WTeO6 (P4cc)

This crystal was modelled from WMoO6 (P4cc; itself made from WO3 by substitution) by replacing Mo by Te.

Structure relaxed by PBEsol in the program VASP. Relaxed separately: the machine-learned potential PET-OMAD-S.

Computing times, on virtual CPUs of a shared server
Method | k-points | One run
PBEsol (VASP) | 6×6×4 | 3.5 min on 2 CPUs
PET-OMAD-S | n/a | under 1 s on 1 CPU
One run is the wall time to compute the 16-atom cell from scratch, at fixed geometry with those k-points, plus any analysis of its bands, orbitals and charges, which differs between methods.

A machine-learned potential finds that this structure, once disturbed, distorts and gains at least 30 meV per atom. Spin-orbit coupling is left out of the properties listed below, though the crystal holds Te and W.

The crystal is tetragonal (P4cc). Its primitive cell in extended XYZ format, in Å:
16
Lattice="-5.253 0 0 0 -5.253 0 0 0 7.6539" pbc="T T T"
O -1.597 -4.215 5.715
O -4.215 -1.597 1.888
O -1.597 -1.038 1.888
O -1.038 -3.656 1.888
O -4.215 -3.656 5.715
O -3.656 -1.038 5.715
O -1.038 -1.597 5.715
O -3.656 -4.215 1.888
O 0 0 7.632
O -2.626 -2.626 3.839
O 0 0 3.805
O -2.626 -2.626 0.012
Te 0 0 1.888
Te 0 0 5.715
W -2.626 -2.626 2.051
W -2.626 -2.626 5.877

Te has 6 O at 1.90 to 1.92 Å; W has 6 O at 1.79 to 2.04 Å.

At 0 K, PET-OMAD-S finds it unstable, with imaginary vibration at the zone centre (down to 172i cm⁻¹).

Method | Band gap (eV) | Formation energy (eV/atom) | Volume per atom (Å³)
PBEsol | 0.28 | −1.528 | 13.20
PET-OMAD-S | n/a | n/a | 13.58

The PBEsol gap is so narrow that the bands may be crossed or inverted. Local-orbital PW91 in the program SIESTA disagrees on the band gap, giving 0.00 eV.